Relaxed structures: HfMoCN

One point defect at a time was put into HfMoCN: Mo vacancy; Hf vacancy. The perfect cell has 36 atoms. Its lattice was held, and the atoms relaxed.

A neutral Mo vacancy in HfMoCN (P3m1), 36-atom cell, relaxed in LDA (VASP):
{"group": "R3m", "cell": {"a": 8.859, "c": 17.096}, "sites": [["C", "9b", 0.2074, 0.4149, 0.4395], ["C", "9b", 0.2185, 0.1093, 0.104], ["C", "9b", 0.2219, 0.111, 0.4415], ["Hf", "3a", 0, 0, 0.1948], ["Hf", "3a", 0, 0, 0.5475], ["Hf", "3a", 0, 0, 0.8222], ["Hf", "18c", 0.0003, 0.3324, 0.8631], ["Mo", "3a", 0, 0, 0.0247], ["Mo", "3a", 0, 0, 0.365], ["Mo", "18c", 0.0033, 0.3361, 0.0292], ["N", "9b", 0.2107, 0.4214, 0.2791], ["N", "9b", 0.2199, 0.4398, 0.6164], ["N", "9b", 0.2212, 0.1106, 0.2852]]}

A neutral Hf vacancy in HfMoCN (P3m1), 36-atom cell, relaxed in LDA (VASP):
{"group": "R3m", "cell": {"a": 8.859, "c": 17.096}, "sites": [["C", "9b", 0.2175, 0.435, 0.1034], ["C", "9b", 0.2196, 0.1098, 0.7702], ["C", "9b", 0.2208, 0.4417, 0.7737], ["Hf", "3a", 0, 0, 0.1967], ["Hf", "3a", 0, 0, 0.8593], ["Hf", "18c", 0.0109, 0.3406, 0.1946], ["Mo", "3a", 0, 0, 0.0293], ["Mo", "3a", 0, 0, 0.3661], ["Mo", "3a", 0, 0, 0.6892], ["Mo", "18c", 0.0003, 0.3344, 0.695], ["N", "9b", 0.2161, 0.4321, 0.2851], ["N", "9b", 0.2219, 0.4438, 0.9496], ["N", "9b", 0.2222, 0.1111, 0.9493]]}
